Crystal record: In2CoNiBi2 (R3m)

The starting structure is that of NiSi2 (Fm-3m), with Si replaced by equal parts of In and Bi and half of the Ni replaced by Co in one ordered arrangement.

Method
We optimised the atoms and lattice with plane-wave PBEsol in VASP, keeping the symmetry. For comparison we relaxed it with the machine-learned potential PET-OMat-S.

Computing times, on virtual CPUs of a shared server
Method | k-points | One run
PBEsol (VASP) | 9×9×9 | 4.6 min on 2 CPUs
PET-OMat-S | n/a | under 1 s on 1 CPU
One run is the wall time to compute the 6-atom cell from scratch, at fixed geometry with those k-points, plus any analysis of its bands, orbitals and charges, which differs between methods.

The density of states is a broadened average over interpolated bands, and can be 20% or more from the value at the Fermi level itself. The properties listed below are for a state with no moment on Co or Ni. The k-mesh alone can make changes of about 3% in the density of states, so its trend here is hardly resolved.

Properties
Method | Formation energy (eV/atom) | Volume per atom (Å³) | Bulk modulus (GPa) | Density of states at E_F (states/eV per atom)
PBEsol | 0.030 | 20.98 | n/a | 0.70
PET-OMat-S | 0.058 | 22.08 | 69 | n/a

It has no band gap in PBEsol.

Stability
At 0 K, PET-OMat-S finds no imaginary vibration in a supercell of 48 atoms. In PBEsol it is unstable against its elements.

Structure
Trigonal, R3m (No. 160, hexagonal axes), with a = 4.430 Å, c = 22.225 Å
Co 3a (0, 0, 0.0015)
Ni 3a (0, 0, 0.5001)
In 3a (0, 0, 0.8815), 3a (0, 0, 0.6198)
Bi 3a (0, 0, 0.3682), 3a (0, 0, 0.1290)